Ta5Nb5Ru2 (P2/m)

Ta5Nb5Ru2 was modelled from Ta5Ru (C2/m) by making a 1 + 1 superlattice of Ta and Nb (010) planes.

We optimised the atoms and lattice with plane-wave r2SCAN in VASP, keeping the symmetry. For comparison we relaxed it with PBEsol (VASP) and the machine-learned potential PET-OMAD-S.

Computing times, on virtual CPUs of a shared Intel Xeon server
Method | k-points | One run
r2SCAN (VASP) | 10×5×3 | not given
r2SCAN (GPAW) | 10×5×3 | 5.6 min on 8 CPUs
PBEsol (VASP) | 10×5×3 | not given
SCAN+rVV10 (VASP) | 10×5×3 | not given
SCAN (VASP) | 10×5×3 | not given
PET-OMAD-S | n/a | under 1 s on 1 CPU
One run is the wall time to compute the 12-atom cell from scratch, at fixed geometry with those k-points, plus any analysis of its bands, orbitals and charges, which differs between methods.

The density of states is a broadened average over interpolated bands, and can be 20% or more from the value at the Fermi level itself. The k-mesh alone can make changes of about 3% in the density of states, so its trend here is hardly resolved.

The crystal is monoclinic (P2/m). Its primitive cell in POSCAR format:
Ta5Nb5Ru2
1.0
0 0 -3.2476
2.0007 -6.1758 0
-10.2643 -0.0008 0
Ru Nb Ta
2 5 5
Direct
0 0.5 0
0.5 0 0.5
0 0 0
0 0.1638 0.337
0 0.8362 0.663
0 0.672 0.3356
0 0.328 0.6644
0.5 0.5 0.5
0.5 0.6646 0.836
0.5 0.3354 0.164
0.5 0.1725 0.8372
0.5 0.8275 0.1628

At 0 K, PET-OMAD-S finds no imaginary vibration in a supercell of 24 atoms.

Formation energy (eV/atom): r2SCAN gives −0.212, PBEsol gives −0.185, PET-OMAD-S gives −0.152
Volume per atom (Å³): r2SCAN gives 17.16, PBEsol gives 16.75, PET-OMAD-S gives 16.84
Bulk modulus (GPa): PET-OMAD-S gives 188
Density of states within 0.4 eV of E_F (states/eV per atom): r2SCAN gives 0.71, PBEsol gives 0.72

It has no band gap in r2SCAN, and the states at the Fermi level are mainly Nb d and Ta d.